Relaxed structures: Sb2SeTe2

A second layer was laid on a sheet of Sb2SeTe2, in different stackings. The atoms and the in-plane lattice relaxed, and the threefold axis kept the layers from sliding.

A sheet of Sb2SeTe2, two layers, parallel, Se over Te, relaxed in PBE+D3(BJ) (VASP):
10
Lattice="4.1564 0 0 -2.0782 3.5995 0 0 0 31.2708" pbc="T T F"
Se 0 0 6.568
Sb 0 2.4 8.037
Te 2.078 1.2 10.063
Sb 0 0 12.081
Te 0 2.4 13.856
Se 0 2.4 17.414
Sb 2.078 1.2 18.895
Te 0 0 20.914
Sb 0 2.4 22.937
Te 2.078 1.2 24.705

A sheet of Sb2SeTe2, two layers, turned 180°, Se over a deeper Te, relaxed in PBE+D3(BJ) (VASP):
10
Lattice="4.1637 0 0 -2.0819 3.6059 0 0 0 30.5709" pbc="T T F"
Se 0 0 6.646
Sb 0 2.404 8.114
Te 2.082 1.202 10.14
Sb 0 0 12.164
Te 0 2.404 13.931
Se 2.082 1.202 16.637
Sb 0 2.404 18.123
Te 0 0 20.134
Sb 2.082 1.202 22.159
Te 0 2.404 23.922
